Crystal record: ScCoPdAl (F-43m)

The starting structure is a calculated one from the Open Quantum Materials Database.

How was it computed?
We optimised the atoms and lattice with plane-wave PBEsol in VASP, keeping the symmetry. We then ran r2SCAN (VASP) and mBEEF (VASP) on the result. For comparison we relaxed it with the machine-learned potential SevenNet-l3i5.

Computing times, on virtual CPUs of a shared Intel Xeon server
Method | k-points | One run
PBEsol (VASP) | 10×10×10 | not given
r2SCAN (VASP) | 10×10×10 | not given
mBEEF (VASP) | 10×10×10 | not given
SevenNet-l3i5 | n/a | under 1 s on 1 CPU
PBEsol+DMFT (w2dynamics) | 10×10×10 | 6.3 min on 8 CPUs
One run is the wall time to compute the 4-atom cell from scratch, at fixed geometry with those k-points, plus any analysis of its bands, orbitals and charges, which differs between methods. DMFT's k-points and times are for primitive cells, which can have fewer atoms, and one run covers its bands and all the iterations of its loop.

PBEsol: This metal's shear constants change too much with the k-mesh or smearing to give. The Fermi velocity is from interpolated bands, which at times puts it 10 to 20% too low. mBEEF is a meta-GGA that was fitted to molecules, solids and adsorption together. The density of states is a broadened average over interpolated bands, and can be 20% or more from the value at the Fermi level itself. Bulk ScCoPdAl was computed with parallel spins. At its relaxed geometry under PBEsol, the lower of two antiparallel starts ends within 15 meV per magnetic atom, so the true order is left open.

Where are the atoms?
The crystal is cubic (F-43m). Its primitive cell in POSCAR format:
ScCoPdAl
1.0
0 3.0603 3.0603
3.0603 0 3.0603
3.0603 3.0603 0
Al Sc Co Pd
1 1 1 1
Direct
0.5 0.5 0.5
0 0 0
0.75 0.75 0.75
0.25 0.25 0.25

What does the calculation predict?
Formation energy (eV/atom): PBEsol gives −0.681, SevenNet-l3i5 gives −0.710
Spin moment per atom (μB): PBEsol gives 0.11, r2SCAN gives 0.25, mBEEF gives 0.25
Volume per atom (Å³): PBEsol gives 14.33, SevenNet-l3i5 gives 14.99
Bulk modulus (GPa): PBEsol gives 141, SevenNet-l3i5 gives 146
Density of states at E_F (states/eV per atom): PBEsol gives 0.68, r2SCAN gives 0.24, mBEEF gives 0.25
Highest phonon at Γ (cm⁻¹): PBEsol gives 297, SevenNet-l3i5 gives 258
Mean Fermi velocity (10⁵ m/s): PBEsol gives 3.9, r2SCAN gives 6.4, mBEEF gives 6.3

It has no band gap in PBEsol. Dynamical mean-field theory (PBEsol+DMFT in w2dynamics; U = 7.3 eV and J = 0.88 eV on Co d; U = 5.1 eV and J = 0.7 eV on Pd d) describes the paramagnet at 600 K. Such results depend on U and J. The paramagnet is a Fermi liquid. It has a mass enhancement of 1.6 and no large unscreened d moment.

What is known of its stability?
At 0 K, PBEsol finds no imaginary vibration at the zone centre.